Cubic ZrTiMoLi from first principles

This crystal was derived from ZrTiMoCu (F-43m) by replacing Cu by Li.

We optimised the atoms and lattice with plane-wave r2SCAN in our DFT code, keeping the symmetry. For comparison we relaxed it with PBEsol (our DFT code).

Computing times, on virtual CPUs of a shared AMD EPYC server
Method | k-points | One run
r2SCAN (our DFT code) | 10×10×10 | 18 s on 1 CPU
PBEsol (our DFT code) | 10×10×10 | 13 s on 1 CPU
MS-PBEl (VASP) | 10×10×10 | not given
r2SCAN+D3(BJ)-ATM (our DFT code) | 10×10×10 | 16 s on 1 CPU
HSE06 (our DFT code) | 8×8×8 | 65 s on 2 CPUs
HISS (our DFT code) | 8×8×8 | 54 s on 2 CPUs
RPA@r2SCAN (VASP) | n/a | not given
One run is the wall time to compute the 4-atom cell from scratch, at fixed geometry with those k-points, plus any analysis of its bands, orbitals and charges, which differs between methods. The RPA's time for a cell covers about twenty starts of its program, on the primitive cell and several k-meshes, which count as one run.

The plasma energy is the unscreened one, from the bands' slopes on the Fermi surface, which was sampled on a fine grid of its own, and not on the k-mesh. It is not the plasmon's energy, which is shifted by transitions between bands. Among metals that have been measured, Drude fits to optical data mostly come within 10% of such values for simple and noble metals. They are up to about 40% lower for transition metals and their compounds, and lower still for strongly correlated ones. The resistivity is only the part that phonons cause in a perfect, ordered crystal, by the Boltzmann equation with harmonic phonons and no thermal expansion. In tests, half of 74 compounds measured 1.1 to 2 times r2SCAN's value, or 1.2 to 2.1 times PBEsol's, in part from their defects. A quarter measured more, carbides often several times as much, and a few about a third less than was computed.

The crystal is cubic (F-43m). Its primitive cell in extended XYZ format, in Å:
4
Lattice="0 3.2373 3.2373 3.2373 0 3.2373 3.2373 3.2373 0" pbc="T T T"
Ti 3.237 3.237 3.237
Li 1.619 1.619 1.619
Zr 0 0 0
Mo 4.856 4.856 4.856

At 0 K, r2SCAN finds no imaginary vibration in a supercell of 256 atoms. In r2SCAN it is unstable against its elements. The RPA's numerical error is about 5 meV per atom in a crystal with a clear gap and 15 in one without, or at times three times that, so it doesn't resolve smaller differences. In RPA@r2SCAN (VASP), at the r2SCAN geometry, this crystal's formation energy from the elements is 0.146 eV/atom.

Property | Method and value
Formation energy (eV/atom) | r2SCAN gives 0.127, PBEsol gives 0.102
Volume per atom (Å³) | r2SCAN gives 16.96, PBEsol gives 16.49
Resistivity from phonons at 300 K (mean over directions), in μΩ cm | r2SCAN gives 29.0, PBEsol gives 24.5
Drude plasma energy (mean over directions), in eV | r2SCAN gives 4.12, PBEsol gives 4.28

It has no band gap in r2SCAN, and the states at the Fermi level are mainly Ti d and Zr d. It has none in HSE06 or HISS either.